Computed properties of NbWMo2O8 (P1)

This crystal was built from WMoO4 (Cm; itself made from WS2 by substitution) by replacing 50% of the W by Nb in an ordered pattern.

Structure relaxed by PBE+D3(BJ) in the program VASP.

Computing times, on virtual CPUs of a shared server
Method | k-points | One run
PBE+D3(BJ) (VASP) | 7×7×7 | 2.6 min on 8 CPUs
r2SCAN+rVV10 (VASP) | 7×7×7 | 4.1 min on 16 CPUs
One run is the wall time to compute the 12-atom cell from scratch, at fixed geometry with those k-points, plus any analysis of its bands, orbitals and charges, which differs between methods.

The density of states is a broadened average over interpolated bands, and can be 20% or more from the value at the Fermi level itself.

Property | PBE+D3(BJ)
Formation energy (eV/atom) | −2.010
Volume per atom (Å³) | 11.64
Density of states within 0.4 eV of E_F (states/eV per atom) | 0.13

It has no band gap in PBE+D3(BJ), and the states at the Fermi level are mainly Mo d and O p.

Its PBE+D3(BJ) energy of mixing from WMoO4 and NbMoO4 in the Cm structure is −15 meV/atom.

Triclinic, P1 (No. 1), with a = 5.192 Å, b = 5.724 Å, c = 5.724 Å, α = 120.0°, β = 106.0°, γ = 90.0°
O (0.753, 0.294, 0.583), (0.752, 0.790, 0.086), (0.244, 0.872, 0.250), (0.243, 0.375, 0.746), (0.753, 0.787, 0.578), (0.752, 0.298, 0.089), (0.244, 0.869, 0.742), (0.243, 0.380, 0.253)
Mo (0.998, 0.998, 0.497), (0.998, 0.502, 0.001)
Nb (0.998, 0.999, 0.000)
W (0.998, 0.500, 0.499)